Computed properties of Co3Ni4Cu (P3m1)

The starting structure is that of Co (P6_3/mmc), with 1/2 of the Co replaced by Ni and 1/8 of the Co replaced by Cu in one ordered arrangement.

PBEsol: plane-wave DFT (VASP), gave the structure
MACE-MPA-0: machine-learned potential, relaxed for itself

Computing times, on virtual CPUs of a shared server
Method | k-points | One run
PBEsol (VASP) | 17×17×2 | 3 min on 6 CPUs
MACE-MPA-0 | n/a | under 1 s on 1 CPU
One run is the wall time to compute the 8-atom cell from scratch, at fixed geometry with those k-points, plus any analysis of its bands, orbitals and charges, which differs between methods.

The density of states is a broadened average over interpolated bands, and can be 20% or more from the value at the Fermi level itself. The spins were started parallel, and another order may lie lower. The k-mesh alone can make changes of about 3% in the density of states, so its trend here is hardly resolved.

The crystal is trigonal (P3m1). Its primitive cell in POSCAR format:
Co3Ni4Cu
1.0
1.2282 0 2.1273
-2.4564 0 0
0 -16.0881 0
Co Ni Cu
3 4 1
Direct
0.6667 0.3333 0.317
0.6667 0.3333 0.5634
0 0 0.9353
0.6667 0.3333 0.058
0 0 0.4397
0 0 0.6866
0.6667 0.3333 0.8126
0 0 0.1873

Property | PBEsol | MACE-MPA-0
Formation energy (eV/atom) | 0.026 | 0.025
Spin moment per atom (μB) | 0.94 | n/a
Volume per atom (Å³) | 10.51 | 11.06
Bulk modulus (GPa) | n/a | 191
Density of states at E_F (states/eV per atom) | 1.13 | n/a

It has no band gap in PBEsol, and the states at the Fermi level are mainly Ni d and Co d.

At 0 K, MACE-MPA-0 finds no imaginary vibration at the zone centre. In PBEsol it is unstable against its elements.